Relaxed structures: HfO2

The crystal structure of HfO2 was changed from Pbca to P42/nmc or fluorite. The composition was held, and the atoms and the lattice relaxed within each structure's symmetry.

HfO2 (Pbca), relaxed in PBE (VASP):
{"group": "Pbca", "cell": {"a": 5.173, "b": 5.316, "c": 10.182}, "sites": [["Hf", "8c", 0.0416, 0.6558, 0.8621], ["O", "8c", 0.1745, 0.1618, 0.468], ["O", "8c", 0.2476, 0.0894, 0.2243]]}

HfO2 (Pbca), relaxed in revPBE (our DFT code):
{"group": "Pbca", "cell": {"a": 5.221, "b": 5.37, "c": 10.283}, "sites": [["Hf", "8c", 0.0419, 0.6556, 0.8623], ["O", "8c", 0.1754, 0.1606, 0.4683], ["O", "8c", 0.2476, 0.0894, 0.2248]]}

HfO2 (P42/nmc), relaxed in PBE (VASP):
{"group": "P4_2/nmc", "origin": 2, "cell": {"a": 3.589, "c": 5.229}, "sites": [["Hf", "2b", 0.25, 0.75, 0.75], ["O", "4d", 0.25, 0.25, 0.4449]]}

HfO2 (P42/nmc), relaxed in revPBE (our DFT code):
{"group": "P4_2/nmc", "origin": 2, "cell": {"a": 3.623, "c": 5.321}, "sites": [["Hf", "2b", 0.25, 0.75, 0.75], ["O", "4d", 0.25, 0.25, 0.4393]]}

HfO2 (Fm-3m), unstable to distortion according to a learned potential, relaxed in revPBE (our DFT code):
{"group": "Fm-3m", "cell": {"a": 5.123}, "sites": [["Hf", "4a", 0, 0, 0], ["O", "8c", 0.25, 0.25, 0.25]]}
